Relaxed structures: MgGeN2

In strained MgGeN2, one N atom in 18 (next to 1 Ge) was replaced by C or O. All runs used one cell of 36 atoms, in which the atoms and the lattice normal to the strained plane relaxed.

MgGeN2 (P3m1), under +1.6% of biaxial strain in the (0001) plane (on the ordered crystal's own axes), relaxed in PBEsol (VASP):
{"group": "P3m1", "cell": {"a": 3.26, "c": 5.326}, "sites": [["Ge", "1a", 0, 0, 0.4736], ["Mg", "1b", "1/3", "2/3", 0.0137], ["N", "1a", 0, 0, 0.1426], ["N", "1b", "1/3", "2/3", 0.6102]]}

C substituting for N (next to 1 Ge) in MgGeN2 (P3m1), under +1.6% of biaxial strain in the (0001) plane (on the ordered crystal's own axes), 1 in 18, spin-polarized, relaxed in PBEsol (VASP):
{"group": "R3m", "cell": {"a": 9.781, "c": 16.101}, "sites": [["C", "3a", 0, 0, 0.2859], ["Ge", "3a", 0, 0, 0.1723], ["Ge", "3a", 0, 0, 0.5086], ["Ge", "3a", 0, 0, 0.8424], ["Ge", "18c", 0.0005, 0.3345, 0.842], ["Mg", "9b", 0.1036, 0.5518, 0.9994], ["Mg", "9b", 0.11, 0.555, 0.6613], ["Mg", "9b", 0.1109, 0.2218, 0.6622], ["N", "3a", 0, 0, 0.6186], ["N", "3a", 0, 0, 0.9522], ["N", "9b", 0.1074, 0.5537, 0.7944], ["N", "9b", 0.1097, 0.5549, 0.1315], ["N", "9b", 0.1106, 0.5553, 0.4634], ["N", "18c", 0.0001, 0.3329, 0.6185]]}

O substituting for N (next to 1 Ge) in MgGeN2 (P3m1), under +1.6% of biaxial strain in the (0001) plane (on the ordered crystal's own axes), 1 in 18, relaxed in PBEsol (VASP):
{"group": "R3m", "cell": {"a": 9.781, "c": 15.94}, "sites": [["Ge", "3a", 0, 0, 0.1673], ["Ge", "3a", 0, 0, 0.5097], ["Ge", "3a", 0, 0, 0.8418], ["Ge", "18c", 0, 0.3318, 0.8417], ["Mg", "9b", 0.1094, 0.5547, 0.996], ["Mg", "9b", 0.1105, 0.5552, 0.3292], ["Mg", "9b", 0.1107, 0.2214, 0.996], ["N", "3a", 0, 0, 0.6203], ["N", "3a", 0, 0, 0.953], ["N", "9b", 0.1099, 0.2197, 0.1317], ["N", "9b", 0.1106, 0.2211, 0.4631], ["N", "9b", 0.1109, 0.2218, 0.7968], ["N", "18c", 0.0021, 0.3348, 0.9528], ["O", "3a", 0, 0, 0.2828]]}
